Relaxed structures: ZnO

Biaxial strain was applied to ZnO in the (110) plane. Positive strain is tensile. The atoms and the rest of the lattice relaxed, so that the only stress is the imposed one.

ZnO (Fm-3m), -1% biaxial strain in the (110) plane, relaxed in PBE (VASP):
{"group": "Immm", "cell": {"a": 3.037, "b": 3.096, "c": 4.295}, "sites": [["O", "2c", 0, 0, 0.5], ["Zn", "2a", 0, 0, 0]]}

ZnO (Fm-3m), -2% biaxial strain in the (110) plane, relaxed in PBE (VASP):
{"group": "Immm", "cell": {"a": 3.006, "b": 3.127, "c": 4.251}, "sites": [["O", "2c", 0, 0, 0.5], ["Zn", "2a", 0, 0, 0]]}

ZnO (Fm-3m), -3% biaxial strain in the (110) plane, relaxed in PBE (VASP):
{"group": "Immm", "cell": {"a": 2.976, "b": 3.161, "c": 4.208}, "sites": [["O", "2c", 0, 0, 0.5], ["Zn", "2a", 0, 0, 0]]}

ZnO (Fm-3m), -3% biaxial strain in the (110) plane, other dimensions held, relaxed in PBE (VASP):
{"group": "Immm", "cell": {"a": 2.976, "b": 3.068, "c": 4.208}, "sites": [["O", "2c", 0, 0, 0.5], ["Zn", "2a", 0, 0, 0]]}
